Relaxed structures: Mg8Pt2Bi3

One point defect at a time was put into Mg8Pt2Bi3: Pt vacancy; Mg-on-Pt antisite; Bi vacancy (11-fold site). The perfect cell has 26 atoms. Its lattice was held, and the atoms relaxed.

Mg8Pt2Bi3 (Cmmm), relaxed in r2SCAN:
{"group": "Cmmm", "cell": {"a": 9.068, "b": 14.98, "c": 4.556}, "sites": [["Bi", "2c", 0, 0.5, 0.5], ["Bi", "4g", 0.2243, 0, 0], ["Mg", "4i", 0, 0.1574, 0], ["Mg", "4i", 0, 0.3482, 0], ["Mg", "8q", 0.2393, 0.1532, 0.5], ["Pt", "4j", 0, 0.2562, 0.5]]}

A neutral Pt vacancy in Mg8Pt2Bi3 (Cmmm), 26-atom cell, relaxed in r2SCAN:
25
Lattice="9.068 0 0 0 0 9.1121 4.534 -7.4901 4.5561" pbc="T T T"
Pt 9.068 -3.686 2.278
Mg 1.66 -1.546 2.278
Mg 7.408 -1.546 2.278
Mg 9.068 -5.537 4.259
Mg 4.534 -2.234 4.307
Mg 4.534 -5.074 4.696
Mg 9.068 -2.664 4.671
Bi 9.068 -7.438 6.834
Mg 6.621 -5.482 6.834
Mg 11.515 -5.482 6.834
Pt 9.068 -4.288 6.834
Pt 4.534 -3.573 6.834
Mg 2.089 -2.548 6.834
Mg 6.979 -2.548 6.834
Bi 4.534 -0.596 6.834
Mg 4.534 -5.074 8.972
Mg 9.068 -2.664 8.998
Mg 9.068 -5.537 9.409
Mg 4.534 -2.234 9.362
Bi 6.186 -7.455 9.462
Bi 11.95 -7.455 9.462
Mg 6.607 -4.613 11.39
Mg 11.529 -4.613 11.39
Bi 6.186 -7.455 13.319
Bi 11.95 -7.455 13.319

A neutral Pt vacancy in Mg8Pt2Bi3 (Cmmm), 26-atom cell, relaxed in PBEsol:
25
Lattice="8.951 0 0 0 0 9.1214 4.4755 -7.4551 4.5607" pbc="T T T"
Pt 8.951 -3.681 2.28
Mg 1.648 -1.567 2.28
Mg 7.303 -1.567 2.28
Mg 8.951 -5.492 4.291
Mg 4.476 -2.217 4.347
Mg 4.476 -5.05 4.671
Mg 8.951 -2.641 4.676
Bi 8.951 -7.378 6.841
Mg 6.506 -5.447 6.841
Mg 11.396 -5.447 6.841
Pt 8.951 -4.287 6.841
Pt 4.476 -3.545 6.841
Mg 2.049 -2.529 6.841
Mg 6.902 -2.529 6.841
Bi 4.476 -0.493 6.841
Mg 4.476 -5.05 9.011
Mg 8.951 -2.641 9.007
Mg 4.476 -2.217 9.335
Mg 8.951 -5.492 9.391
Bi 6.171 -7.44 9.472
Bi 11.731 -7.44 9.472
Mg 6.499 -4.628 11.402
Mg 11.403 -4.628 11.402
Bi 6.171 -7.44 13.332
Bi 11.731 -7.44 13.332

A neutral Mg-on-Pt antisite in Mg8Pt2Bi3 (Cmmm), 26-atom cell, relaxed in r2SCAN:
26
Lattice="9.068 0 0 0 0 9.1121 4.534 -7.4901 4.5561" pbc="T T T"
Mg 4.534 -3.332 2.278
Mg 1.776 -1.955 2.278
Mg 7.292 -1.955 2.278
Bi 4.534 -0.464 2.278
Mg 9.068 -2.625 4.616
Mg 9.068 -5.493 4.698
Mg 4.534 -5.023 4.671
Bi 1.668 -0.014 4.662
Bi 7.4 -0.014 4.662
Mg 4.534 -1.877 4.908
Mg 6.678 -5.363 6.834
Mg 11.458 -5.363 6.834
Pt 9.068 -4.011 6.834
Pt 4.534 -3.623 6.834
Mg 2.11 -2.364 6.834
Mg 6.958 -2.364 6.834
Mg 4.534 -1.877 8.76
Mg 9.068 -5.493 8.97
Mg 4.534 -5.023 8.997
Bi 1.668 -0.014 9.006
Bi 7.4 -0.014 9.006
Mg 9.068 -2.625 9.053
Bi 9.068 -7.063 11.39
Mg 6.7 -5.235 11.39
Mg 11.436 -5.235 11.39
Pt 9.068 -3.972 11.39

A neutral Mg-on-Pt antisite in Mg8Pt2Bi3 (Cmmm), 26-atom cell, relaxed in PBEsol:
26
Lattice="8.951 0 0 0 0 9.1214 4.4755 -7.4551 4.5607" pbc="T T T"
Mg 4.476 -3.27 2.28
Mg 1.743 -1.945 2.28
Mg 7.208 -1.945 2.28
Bi 4.476 -0.332 2.28
Mg 8.951 -2.616 4.625
Mg 8.951 -5.453 4.66
Mg 4.476 -4.985 4.651
Bi 1.687 -0.018 4.685
Bi 7.264 -0.018 4.685
Mg 4.476 -1.905 4.869
Mg 6.578 -5.353 6.841
Mg 11.324 -5.353 6.841
Pt 8.951 -4.023 6.841
Pt 4.476 -3.612 6.841
Mg 2.086 -2.359 6.841
Mg 6.865 -2.359 6.841
Mg 4.476 -1.905 8.813
Mg 8.951 -5.453 9.022
Mg 4.476 -4.985 9.031
Bi 1.687 -0.018 8.997
Bi 7.264 -0.018 8.997
Mg 8.951 -2.616 9.057
Bi 8.951 -7.118 11.402
Mg 6.598 -5.187 11.402
Mg 11.304 -5.187 11.402
Pt 8.951 -3.974 11.402

A neutral Bi vacancy (11-fold site) in Mg8Pt2Bi3 (Cmmm), 26-atom cell, relaxed in r2SCAN:
{"group": "Imm2", "cell": {"a": 9.112, "b": 14.98, "c": 9.068}, "sites": [["Bi", "2a", 0, 0, 0.1785], ["Bi", "2b", 0, 0.5, 0.3303], ["Bi", "2b", 0, 0.5, 0.6849], ["Bi", "4c", 0.2492, 0, 0.5683], ["Mg", "4d", 0, 0.1273, 0.4762], ["Mg", "4d", 0, 0.1805, 0.0064], ["Mg", "4d", 0, 0.3188, 0.5148], ["Mg", "4d", 0, 0.3742, 0.9719], ["Mg", "8e", 0.2367, 0.3334, 0.2654], ["Mg", "8e", 0.2472, 0.1372, 0.2253], ["Pt", "8e", 0.2494, 0.2711, 0.9941]]}

A neutral Bi vacancy (11-fold site) in Mg8Pt2Bi3 (Cmmm), 26-atom cell, relaxed in PBEsol:
{"group": "Imm2", "cell": {"a": 9.121, "b": 14.91, "c": 8.951}, "sites": [["Bi", "2a", 0, 0, 0.3233], ["Bi", "2a", 0, 0, 0.6833], ["Bi", "2b", 0, 0.5, 0.1814], ["Bi", "4c", 0.2492, 0.5, 0.554], ["Mg", "4d", 0, 0.1286, 0.9742], ["Mg", "4d", 0, 0.1799, 0.5159], ["Mg", "4d", 0, 0.3218, 0.0043], ["Mg", "4d", 0, 0.3706, 0.4799], ["Mg", "8e", 0.2371, 0.1625, 0.2683], ["Mg", "8e", 0.247, 0.3608, 0.2261], ["Pt", "8e", 0.2493, 0.2292, 0.9965]]}
